Relaxed structures: SrNiSn3

In SrNiSn3, a fraction x of the Sn atoms was replaced by In. Every composition used one cell of 10 atoms with 6 of these sites, and the atoms and the lattice relaxed.

SrNiSn3 (Fmm2), relaxed in r2SCAN:
{"group": "Fmm2", "cell": {"a": 6.687, "b": 6.696, "c": 10.961}, "sites": [["Ni", "4a", 0, 0, 0.6586], ["Sn", "4a", 0, 0, 0.4314], ["Sn", "8b", 0.25, 0.25, 0.2495], ["Sr", "4a", 0, 0, 0.9989]]}

SrNiSn3 (Fmm2), relaxed in PBEsol:
{"group": "Fmm2", "cell": {"a": 6.643, "b": 6.649, "c": 10.846}, "sites": [["Ni", "4a", 0, 0, 0.6593], ["Sn", "4a", 0, 0, 0.4318], ["Sn", "8b", 0.25, 0.25, 0.2492], ["Sr", "4a", 0, 0, 0.9985]]}

SrNiSn3 (Fmm2), relaxed in r2SCAN+rVV10:
{"group": "Fmm2", "cell": {"a": 6.651, "b": 6.663, "c": 10.909}, "sites": [["Ni", "4a", 0, 0, 0.6584], ["Sn", "4a", 0, 0, 0.4314], ["Sn", "8b", 0.25, 0.25, 0.2495], ["Sr", "4a", 0, 0, 0.9991]]}

SrNiSn3 (Fmm2), relaxed in HSE06:
{"group": "Fmm2", "cell": {"a": 6.664, "b": 6.668, "c": 10.982}, "sites": [["Ni", "4a", 0, 0, 0.6585], ["Sn", "4a", 0, 0, 0.4314], ["Sn", "8b", 0.25, 0.25, 0.2494], ["Sr", "4a", 0, 0, 0.9991]]}

SrNiSn3 (Fmm2), relaxed in HSEsol:
{"group": "Fmm2", "cell": {"a": 6.589, "b": 6.598, "c": 10.851}, "sites": [["Ni", "4a", 0, 0, 0.6589], ["Sn", "4a", 0, 0, 0.4319], ["Sn", "8b", 0.25, 0.25, 0.2492], ["Sr", "4a", 0, 0, 0.9987]]}

Sr2Ni2InSn5 (Amm2), relaxed in r2SCAN:
{"group": "Amm2", "cell": {"a": 6.684, "b": 6.692, "c": 10.949}, "sites": [["In", "2b", 0.5, 0, 0.9309], ["Ni", "2a", 0, 0, 0.6569], ["Ni", "2b", 0.5, 0, 0.1597], ["Sn", "2a", 0, 0, 0.4298], ["Sn", "8f", 0.2496, 0.25, 0.2492], ["Sr", "2a", 0, 0, 0.0019], ["Sr", "2b", 0.5, 0, 0.5002]]}

Sr2Ni2InSn5 (Amm2), relaxed in PBEsol:
{"group": "Amm2", "cell": {"a": 6.631, "b": 6.639, "c": 10.852}, "sites": [["In", "2b", 0.5, 0, 0.9312], ["Ni", "2a", 0, 0, 0.6575], ["Ni", "2b", 0.5, 0, 0.1599], ["Sn", "2a", 0, 0, 0.4304], ["Sn", "8f", 0.2498, 0.2498, 0.7489], ["Sr", "2a", 0, 0, 0.0016], ["Sr", "2b", 0.5, 0, 0.4999]]}

Sr2Ni2InSn5 (Amm2), relaxed in r2SCAN+rVV10:
{"group": "Amm2", "cell": {"a": 6.649, "b": 6.658, "c": 10.893}, "sites": [["In", "2b", 0.5, 0, 0.9307], ["Ni", "2a", 0, 0, 0.6568], ["Ni", "2b", 0.5, 0, 0.1594], ["Sn", "2a", 0, 0, 0.4297], ["Sn", "8f", 0.2497, 0.2499, 0.7492], ["Sr", "2a", 0, 0, 0.0021], ["Sr", "2b", 0.5, 0, 0.5004]]}

Sr2Ni2InSn5 (Amm2), relaxed in HSE06:
{"group": "Amm2", "cell": {"a": 6.682, "b": 6.683, "c": 10.931}, "sites": [["In", "2b", 0.5, 0, 0.9314], ["Ni", "2a", 0, 0, 0.6576], ["Ni", "2b", 0.5, 0, 0.1613], ["Sn", "2a", 0, 0, 0.4297], ["Sn", "8f", 0.2488, 0.2496, 0.2488], ["Sr", "2a", 0, 0, 0.0012], ["Sr", "2b", 0.5, 0, 0.4997]]}

Sr2Ni2InSn5 (Amm2), relaxed in HSEsol:
{"group": "Amm2", "cell": {"a": 6.605, "b": 6.607, "c": 10.801}, "sites": [["In", "2b", 0.5, 0, 0.9316], ["Ni", "2a", 0, 0, 0.6579], ["Ni", "2b", 0.5, 0, 0.1613], ["Sn", "2a", 0, 0, 0.4301], ["Sn", "8f", 0.2491, 0.2498, 0.2487], ["Sr", "2a", 0, 0, 0.001], ["Sr", "2b", 0.5, 0, 0.4995]]}

Sr2Ni2In3Sn3 (C2), relaxed in PBEsol:
{"group": "C2", "cell": {"a": 6.574, "b": 10.997, "c": 6.59, "beta": 91.29}, "sites": [["In", "2b", 0, 0.0682, 0.5], ["In", "4c", 0.2497, 0.752, 0.2487], ["Ni", "2a", 0, 0.3456, 0], ["Ni", "2b", 0, 0.8424, 0.5], ["Sn", "2a", 0, 0.5684, 0], ["Sn", "4c", 0.2499, 0.7513, 0.7514], ["Sr", "2a", 0, 0.9968, 0], ["Sr", "2b", 0, 0.496, 0.5]]}

Sr2Ni2In3Sn3 (C2), relaxed in r2SCAN+rVV10:
{"group": "C2", "cell": {"a": 6.576, "b": 11.085, "c": 6.592, "beta": 91.15}, "sites": [["In", "2b", 0, 0.0684, 0.5], ["In", "4c", 0.2498, 0.7512, 0.2485], ["Ni", "2a", 0, 0.347, 0], ["Ni", "2b", 0, 0.8434, 0.5], ["Sn", "2a", 0, 0.569, 0], ["Sn", "4c", 0.25, 0.7513, 0.7517], ["Sr", "2a", 0, 0.9958, 0], ["Sr", "2b", 0, 0.4952, 0.5]]}

Sr2Ni2In3Sn3 (C2), relaxed in HSE06:
{"group": "C2", "cell": {"a": 6.616, "b": 11.128, "c": 6.628, "beta": 90.81}, "sites": [["In", "2b", 0, 0.068, 0.5], ["In", "4c", 0.2495, 0.7507, 0.2472], ["Ni", "2a", 0, 0.3467, 0], ["Ni", "2b", 0, 0.8412, 0.5], ["Sn", "2a", 0, 0.5692, 0], ["Sn", "4c", 0.2491, 0.7528, 0.7534], ["Sr", "2a", 0, 0.9967, 0], ["Sr", "2b", 0, 0.4952, 0.5]]}

Sr2Ni2In3Sn3 (C2), relaxed in HSEsol:
{"group": "C2", "cell": {"a": 6.533, "b": 10.993, "c": 6.547, "beta": 90.88}, "sites": [["In", "2b", 0, 0.0681, 0.5], ["In", "4c", 0.2496, 0.7509, 0.2476], ["Ni", "2a", 0, 0.3464, 0], ["Ni", "2b", 0, 0.8416, 0.5], ["Sn", "2a", 0, 0.5689, 0], ["Sn", "4c", 0.2493, 0.7526, 0.7529], ["Sr", "2a", 0, 0.9967, 0], ["Sr", "2b", 0, 0.4953, 0.5]]}

Sr2Ni2In5Sn (C2), relaxed in PBEsol:
{"group": "C2", "cell": {"a": 6.547, "b": 11.072, "c": 6.551, "beta": 90.34}, "sites": [["In", "2a", 0, 0.5022, 0], ["In", "2b", 0, 0.4904, 0.5], ["In", "2b", 0, 0.9942, 0.5], ["In", "4c", 0.2472, 0.6784, 0.2624], ["Ni", "4c", 0.2458, 0.903, 0.2413], ["Sn", "2a", 0, 0.005, 0], ["Sr", "4c", 0.2481, 0.2606, 0.2375]]}

Sr2Ni2In5Sn (C2), relaxed in r2SCAN+rVV10:
{"group": "C2", "cell": {"a": 6.564, "b": 11.123, "c": 6.566, "beta": 90.31}, "sites": [["In", "2a", 0, 0.5016, 0], ["In", "2b", 0, 0.4919, 0.5], ["In", "2b", 0, 0.9956, 0.5], ["In", "4c", 0.2472, 0.6781, 0.2599], ["Ni", "4c", 0.2457, 0.9025, 0.2424], ["Sn", "2a", 0, 0.0043, 0], ["Sr", "4c", 0.2481, 0.2607, 0.24]]}

Sr2Ni2In5Sn (C2), relaxed in HSE06:
{"group": "C2", "cell": {"a": 6.626, "b": 11.149, "c": 6.626, "beta": 90.33}, "sites": [["In", "2a", 0, 0.5019, 0], ["In", "2b", 0, 0.4884, 0.5], ["In", "2b", 0, 0.9931, 0.5], ["In", "4c", 0.2483, 0.679, 0.2629], ["Ni", "4c", 0.245, 0.905, 0.2406], ["Sn", "2a", 0, 0.0053, 0], ["Sr", "4c", 0.249, 0.2597, 0.2359]]}

Sr2Ni2In5Sn (C2), relaxed in HSEsol:
{"group": "C2", "cell": {"a": 6.538, "b": 11.013, "c": 6.539, "beta": 90.29}, "sites": [["In", "2a", 0, 0.5021, 0], ["In", "2b", 0, 0.4893, 0.5], ["In", "2b", 0, 0.9936, 0.5], ["In", "4c", 0.2477, 0.6787, 0.2625], ["Ni", "4c", 0.2453, 0.9045, 0.241], ["Sn", "2a", 0, 0.0048, 0], ["Sr", "4c", 0.2483, 0.26, 0.2369]]}

SrNiIn3 (Fmm2), relaxed in r2SCAN:
{"group": "Fmm2", "cell": {"a": 6.594, "b": 6.611, "c": 11.189}, "sites": [["In", "4a", 0, 0, 0.5734], ["In", "8b", 0.25, 0.25, 0.2508], ["Ni", "4a", 0, 0, 0.3495], ["Sr", "4a", 0, 0, 0.9875]]}

SrNiIn3 (Fmm2), relaxed in PBEsol:
{"group": "Fmm2", "cell": {"a": 6.536, "b": 6.551, "c": 11.099}, "sites": [["In", "4a", 0, 0, 0.5734], ["In", "8b", 0.25, 0.25, 0.2508], ["Ni", "4a", 0, 0, 0.3496], ["Sr", "4a", 0, 0, 0.9874]]}

SrNiIn3 (Fmm2), relaxed in r2SCAN+rVV10:
{"group": "Fmm2", "cell": {"a": 6.551, "b": 6.567, "c": 11.146}, "sites": [["In", "4a", 0, 0, 0.5738], ["In", "8b", 0.25, 0.25, 0.2505], ["Ni", "4a", 0, 0, 0.3501], ["Sr", "4a", 0, 0, 0.987]]}

SrNiIn3 (Fmm2), relaxed in HSE06:
{"group": "Fmm2", "cell": {"a": 6.614, "b": 6.63, "c": 11.197}, "sites": [["In", "4a", 0, 0, 0.5728], ["In", "8b", 0.25, 0.25, 0.2513], ["Ni", "4a", 0, 0, 0.3482], ["Sr", "4a", 0, 0, 0.9883]]}

SrNiIn3 (Fmm2), relaxed in HSEsol:
{"group": "Fmm2", "cell": {"a": 6.518, "b": 6.534, "c": 11.075}, "sites": [["In", "4a", 0, 0, 0.5733], ["In", "8b", 0.25, 0.25, 0.2511], ["Ni", "4a", 0, 0, 0.3489], ["Sr", "4a", 0, 0, 0.9875]]}
